Relaxed structures: ScGeNbO6

In ScGeNbO6, one Nb atom in 4 was replaced by Ti, Zr or Sn. All runs used one cell of 36 atoms, in which the atoms and the lattice relaxed.

Ti substituting for Nb in ScGeNbO6 (P42nm), 1 in 4, relaxed in r2SCAN:
36
Lattice="-4.6495 4.6495 0 -4.6373 -4.6373 0 -0.0061 4.6434 9.112" pbc="T T T"
Sc -4.65 4.65 0.008
Nb -6.968 2.331 1.518
Nb -2.325 2.325 1.528
O -5.551 -0.901 1.602
O -8.379 0.92 1.635
O -3.736 0.914 1.602
O -5.557 3.742 1.635
O -3.29 -1.348 2.899
O -5.997 1.36 2.899
O -1.358 1.358 2.903
O -3.291 3.291 2.903
Ge -4.643 0.006 2.982
Ge -4.65 4.65 3.055
O -5.495 -0.845 4.442
O -3.792 0.857 4.442
O -5.503 3.796 4.475
O -3.796 5.503 4.475
Sc -6.968 2.331 4.557
Sc -2.325 2.325 4.575
Nb -4.643 0.006 6.067
Ti -4.65 4.65 6.059
O -6.05 1.413 6.174
O -7.886 3.249 6.174
O -3.244 3.244 6.179
O -6.055 6.055 6.179
O -5.615 3.684 7.44
O -3.684 5.615 7.44
O -3.68 0.969 7.458
Ge -2.325 2.325 7.543
O -0.969 3.68 7.458
Ge -6.968 2.331 7.555
O -6.112 1.474 9.005
O -7.825 3.187 9.005
O -3.175 3.175 9.007
Sc -4.65 4.65 9.033
O -6.124 6.124 9.007

Ti substituting for Nb in ScGeNbO6 (P42nm), 1 in 4, relaxed in PBEsol:
36
Lattice="-4.6499 4.6499 0 -4.6363 -4.6363 0 -0.0068 4.6431 9.0997" pbc="T T T"
Sc -4.65 4.65 0.01
Nb -6.968 2.332 1.517
Nb -2.325 2.325 1.527
O -5.551 -0.901 1.591
O -8.378 0.922 1.626
O -3.735 0.915 1.591
O -5.558 3.742 1.626
O -3.284 -1.352 2.895
O -6.002 1.365 2.895
O -1.363 1.363 2.898
O -3.287 3.287 2.898
Ge -4.643 0.007 2.979
Ge -4.65 4.65 3.054
O -5.497 -0.847 4.442
O -3.789 0.861 4.442
O -5.507 3.793 4.477
O -3.793 5.507 4.477
Sc -6.968 2.332 4.552
Sc -2.325 2.325 4.57
Nb -4.643 0.007 6.061
Ti -4.65 4.65 6.057
O -6.049 1.413 6.157
O -3.245 3.245 6.162
O -7.887 3.251 6.157
O -6.055 6.055 6.162
O -3.685 0.965 7.449
O -5.609 3.691 7.428
O -0.965 3.685 7.449
O -3.691 5.609 7.428
Ge -6.968 2.332 7.544
Ge -2.325 2.325 7.532
O -6.109 1.472 8.999
O -7.828 3.191 8.999
O -3.178 3.178 9.001
Sc -4.65 4.65 9.022
O -6.122 6.122 9.001

Zr substituting for Nb in ScGeNbO6 (P42nm), 1 in 4, relaxed in r2SCAN:
36
Lattice="-4.6826 4.6826 0 -4.653 -4.653 0 -0.0148 4.6678 9.1897" pbc="T T T"
Nb -2.341 2.341 1.545
Nb -7.009 2.356 1.531
O -5.578 -0.895 1.644
O -8.425 0.94 1.61
O -3.758 0.925 1.644
O -5.593 3.772 1.61
O -3.304 -1.349 2.899
O -6.031 1.378 2.899
O -1.369 1.369 2.915
O -3.314 3.314 2.915
Ge -4.668 0.015 3.026
Ge -4.683 4.683 3.01
O -5.563 3.802 4.39
O -3.802 5.563 4.39
O -5.519 -0.836 4.486
O -3.816 0.866 4.486
Sc -2.341 2.341 4.604
Sc -7.009 2.356 4.582
Nb -4.668 0.015 6.13
Zr -4.683 4.683 6.084
O -6.091 1.438 6.225
O -3.226 3.226 6.244
O -7.928 3.275 6.225
O -6.139 6.139 6.244
O -3.711 0.972 7.521
O -0.972 3.711 7.521
Ge -2.341 2.341 7.621
O -5.686 3.679 7.622
O -3.679 5.686 7.622
Ge -7.009 2.356 7.656
O -6.143 1.49 9.119
O -7.875 3.222 9.119
O -3.194 3.194 9.084
O -6.171 6.171 9.084
Sc -4.668 0.015 9.176
Sc -4.683 4.683 9.167

Zr substituting for Nb in ScGeNbO6 (P42nm), 1 in 4, relaxed in PBEsol:
36
Lattice="-4.6811 4.6811 0 -4.6507 -4.6507 0 -0.0152 4.6659 9.1771" pbc="T T T"
Nb -2.341 2.341 1.543
Nb -7.006 2.356 1.531
O -5.577 -0.895 1.634
O -8.421 0.942 1.599
O -3.755 0.926 1.634
O -5.592 3.77 1.599
O -3.298 -1.353 2.895
O -6.034 1.383 2.895
O -1.373 1.373 2.912
O -3.309 3.309 2.912
Ge -4.666 0.015 3.023
Ge -4.681 4.681 3.007
O -5.565 3.798 4.391
O -3.798 5.565 4.391
O -5.52 -0.839 4.487
O -3.812 0.869 4.487
Sc -2.341 2.341 4.599
Sc -7.006 2.356 4.579
Nb -4.666 0.015 6.122
Zr -4.681 4.681 6.077
O -6.087 1.437 6.209
O -3.227 3.227 6.227
O -7.926 3.275 6.209
O -6.136 6.135 6.227
O -3.713 0.968 7.511
O -0.968 3.713 7.511
Ge -2.341 2.341 7.612
Ge -7.006 2.356 7.644
O -5.676 3.686 7.61
O -3.686 5.676 7.61
O -6.138 1.487 9.112
O -7.875 3.224 9.112
O -3.196 3.196 9.08
O -6.166 6.166 9.08
Sc -4.666 0.015 9.164
Sc -4.681 4.681 9.154

Sn substituting for Nb in ScGeNbO6 (P42nm), 1 in 4, relaxed in r2SCAN:
36
Lattice="-4.6682 4.6682 0 -4.6504 -4.6504 0 -0.0089 4.6593 9.1659" pbc="T T T"
Nb -6.993 2.343 1.526
Nb -2.334 2.334 1.532
O -5.57 -0.902 1.634
O -8.408 0.928 1.625
O -3.749 0.919 1.634
O -5.578 3.758 1.625
O -3.299 -1.351 2.899
O -6.019 1.369 2.899
O -1.363 1.363 2.906
O -3.306 3.306 2.906
Ge -4.659 0.009 3.016
Ge -4.668 4.668 3.03
O -5.545 3.791 4.425
O -3.791 5.545 4.425
O -5.509 -0.841 4.471
O -3.809 0.859 4.471
Sc -6.993 2.343 4.576
Sc -2.334 2.334 4.578
Nb -4.659 0.009 6.11
Sn -4.668 4.668 6.076
O -6.077 1.426 6.206
O -3.223 3.223 6.201
O -7.91 3.26 6.206
O -6.114 6.114 6.201
O -3.7 0.968 7.504
O -0.968 3.7 7.504
Ge -6.993 2.343 7.613
Ge -2.334 2.334 7.593
O -5.663 3.673 7.596
O -3.673 5.663 7.596
O -6.132 1.481 9.081
O -7.855 3.205 9.081
O -3.184 3.184 9.059
Sc -4.668 4.668 9.13
O -6.152 6.152 9.059
Sc -4.659 0.009 9.159

Sn substituting for Nb in ScGeNbO6 (P42nm), 1 in 4, relaxed in PBEsol:
36
Lattice="-4.6689 4.6689 0 -4.6504 -4.6504 0 -0.0092 4.6597 9.1601" pbc="T T T"
Nb -6.994 2.344 1.528
Nb -2.334 2.334 1.529
O -5.571 -0.903 1.628
O -8.409 0.929 1.614
O -3.748 0.921 1.628
O -5.58 3.758 1.614
O -3.295 -1.356 2.896
O -6.025 1.374 2.896
O -1.368 1.368 2.902
O -3.301 3.301 2.902
Ge -4.66 0.009 3.016
Ge -4.669 4.669 3.024
O -5.551 3.787 4.421
O -3.787 5.551 4.421
O -5.512 -0.843 4.475
O -3.807 0.862 4.475
Sc -6.994 2.344 4.576
Sc -2.334 2.334 4.571
Nb -4.66 0.009 6.107
Sn -4.669 4.669 6.073
O -6.077 1.426 6.193
O -3.22 3.22 6.187
O -7.912 3.261 6.193
O -6.118 6.118 6.187
O -3.706 0.963 7.499
O -0.963 3.706 7.499
Ge -6.994 2.344 7.607
Ge -2.334 2.334 7.592
O -5.66 3.678 7.604
O -3.678 5.66 7.604
O -6.129 1.479 9.082
O -7.859 3.209 9.082
O -3.187 3.187 9.062
Sc -4.669 4.669 9.129
O -6.151 6.151 9.062
Sc -4.66 0.009 9.153
